Relaxed structures: InSe

A uniaxial stress strained InSe along [11-20]. Positive strain is tensile. The atoms and the rest of the lattice relaxed, so that the only stress is the imposed one.

InSe (P63/mmc), -1% uniaxial strain along [11-20], relaxed in r2SCAN+D3(BJ) (our DFT code):
{"group": "Cmcm", "cell": {"a": 3.981, "b": 6.985, "c": 16.995}, "sites": [["In", "8f", 0, 0.3331, 0.1681], ["Se", "8f", 0, 0.3352, 0.5932]]}

InSe (P63/mmc), -1% uniaxial strain along [11-20], relaxed in rVV10 (our DFT code):
{"group": "Cmcm", "cell": {"a": 4.073, "b": 7.135, "c": 16.924}, "sites": [["In", "8f", 0, 0.3332, 0.1662], ["Se", "8f", 0, 0.3348, 0.5897]]}

InSe (P63/mmc), -1% uniaxial strain along [11-20], relaxed in r2SCAN+D4 (our DFT code):
{"group": "Cmcm", "cell": {"a": 3.987, "b": 6.996, "c": 17.094}, "sites": [["In", "8f", 0, 0.3331, 0.1684], ["Se", "8f", 0, 0.3352, 0.5941]]}

InSe (P63/mmc), -1% uniaxial strain along [11-20], relaxed in HSE06+D3 (VASP):
{"group": "Cmcm", "cell": {"a": 3.987, "b": 6.993, "c": 17.26}, "sites": [["In", "8f", 0, 0.3335, 0.1692], ["Se", "8f", 0, 0.3347, 0.5964]]}

InSe (P63/mmc), -1% uniaxial strain along [11-20], relaxed in LDA (CP2K):
{"group": "Cmcm", "cell": {"a": 3.939, "b": 6.911, "c": 16.644}, "sites": [["In", "8f", 0, 0.332, 0.1674], ["Se", "8f", 0, 0.3363, 0.5902]]}

InSe (P63/mmc), -0.5% uniaxial strain along [11-20], relaxed in r2SCAN+D3(BJ) (our DFT code):
{"group": "Cmcm", "cell": {"a": 4.001, "b": 6.975, "c": 16.975}, "sites": [["In", "8f", 0, 0.3333, 0.1679], ["Se", "8f", 0, 0.3342, 0.5933]]}

InSe (P63/mmc), -0.5% uniaxial strain along [11-20], relaxed in rVV10 (our DFT code):
{"group": "Cmcm", "cell": {"a": 4.093, "b": 7.131, "c": 16.888}, "sites": [["In", "8f", 0, 0.3333, 0.166], ["Se", "8f", 0, 0.3341, 0.5897]]}

InSe (P63/mmc), -0.5% uniaxial strain along [11-20], relaxed in r2SCAN+D4 (our DFT code):
{"group": "Cmcm", "cell": {"a": 4.007, "b": 6.986, "c": 17.075}, "sites": [["In", "8f", 0, 0.3333, 0.1683], ["Se", "8f", 0, 0.3342, 0.5942]]}

InSe (P63/mmc), -0.5% uniaxial strain along [11-20], relaxed in HSE06+D3 (VASP):
{"group": "Cmcm", "cell": {"a": 4.007, "b": 6.985, "c": 17.243}, "sites": [["In", "8f", 0, 0.3338, 0.1691], ["Se", "8f", 0, 0.3336, 0.5964]]}

InSe (P63/mmc), -0.5% uniaxial strain along [11-20], relaxed in LDA (CP2K):
{"group": "Cmcm", "cell": {"a": 3.959, "b": 6.901, "c": 16.624}, "sites": [["In", "8f", 0, 0.3324, 0.1673], ["Se", "8f", 0, 0.3351, 0.5903]]}

InSe (P63/mmc), +0.5% uniaxial strain along [11-20], relaxed in r2SCAN+D3(BJ) (our DFT code):
{"group": "Cmcm", "cell": {"a": 4.041, "b": 6.955, "c": 16.935}, "sites": [["In", "8f", 0, 0.3338, 0.6677], ["Se", "8f", 0, 0.332, 0.0934]]}

InSe (P63/mmc), +0.5% uniaxial strain along [11-20], relaxed in rVV10 (our DFT code):
{"group": "Cmcm", "cell": {"a": 4.134, "b": 7.116, "c": 16.837}, "sites": [["In", "8f", 0, 0.3334, 0.6657], ["Se", "8f", 0, 0.3325, 0.0897]]}

InSe (P63/mmc), +0.5% uniaxial strain along [11-20], relaxed in r2SCAN+D4 (our DFT code):
{"group": "Cmcm", "cell": {"a": 4.047, "b": 6.966, "c": 17.036}, "sites": [["In", "8f", 0, 0.3339, 0.6681], ["Se", "8f", 0, 0.332, 0.0943]]}

InSe (P63/mmc), +0.5% uniaxial strain along [11-20], relaxed in HSE06+D3 (VASP):
{"group": "Cmcm", "cell": {"a": 4.047, "b": 6.967, "c": 17.21}, "sites": [["In", "8f", 0, 0.3346, 0.6689], ["Se", "8f", 0, 0.3314, 0.0966]]}

InSe (P63/mmc), +0.5% uniaxial strain along [11-20], relaxed in LDA (CP2K):
{"group": "Cmcm", "cell": {"a": 3.998, "b": 6.881, "c": 16.581}, "sites": [["In", "8f", 0, 0.3336, 0.6671], ["Se", "8f", 0, 0.3323, 0.0903]]}

InSe (P63/mmc), +1% uniaxial strain along [11-20], relaxed in r2SCAN+D3(BJ) (our DFT code):
{"group": "Cmcm", "cell": {"a": 4.061, "b": 6.945, "c": 16.912}, "sites": [["In", "8f", 0, 0.336, 0.6676], ["Se", "8f", 0, 0.3291, 0.0934]]}

InSe (P63/mmc), +1% uniaxial strain along [11-20], relaxed in rVV10 (our DFT code):
{"group": "Cmcm", "cell": {"a": 4.155, "b": 7.104, "c": 16.813}, "sites": [["In", "8f", 0, 0.3363, 0.6656], ["Se", "8f", 0, 0.3288, 0.0897]]}

InSe (P63/mmc), +1% uniaxial strain along [11-20], relaxed in HSE06+D3 (VASP):
{"group": "Cmcm", "cell": {"a": 4.068, "b": 6.957, "c": 17.184}, "sites": [["In", "8f", 0, 0.3361, 0.6688], ["Se", "8f", 0, 0.3291, 0.0966]]}

InSe (P63/mmc), +1% uniaxial strain along [11-20], other dimensions held, relaxed in r2SCAN+D3(BJ) (our DFT code):
{"group": "Cmcm", "cell": {"a": 4.061, "b": 6.965, "c": 16.955}, "sites": [["In", "8f", 0, 0.3339, 0.6678], ["Se", "8f", 0, 0.3315, 0.0939]]}

InSe (P63/mmc), +1% uniaxial strain along [11-20], other dimensions held, relaxed in rVV10 (our DFT code):
{"group": "Cmcm", "cell": {"a": 4.155, "b": 7.125, "c": 16.858}, "sites": [["In", "8f", 0, 0.334, 0.6657], ["Se", "8f", 0, 0.3314, 0.0902]]}

InSe (P63/mmc), +1% uniaxial strain along [11-20], other dimensions held, relaxed in r2SCAN+D4 (our DFT code):
{"group": "Cmcm", "cell": {"a": 4.068, "b": 6.975, "c": 17.058}, "sites": [["In", "8f", 0, 0.334, 0.6682], ["Se", "8f", 0, 0.3315, 0.0948]]}

InSe (P63/mmc), +1% uniaxial strain along [11-20], other dimensions held, relaxed in HSE06+D3 (VASP):
{"group": "Cmcm", "cell": {"a": 4.068, "b": 6.975, "c": 17.23}, "sites": [["In", "8f", 0, 0.334, 0.669], ["Se", "8f", 0, 0.3315, 0.0971]]}

InSe (P63/mmc), +1% uniaxial strain along [11-20], other dimensions held, relaxed in LDA (CP2K):
{"group": "Cmcm", "cell": {"a": 4.018, "b": 6.891, "c": 16.601}, "sites": [["In", "8f", 0, 0.3341, 0.6671], ["Se", "8f", 0, 0.3313, 0.0908]]}
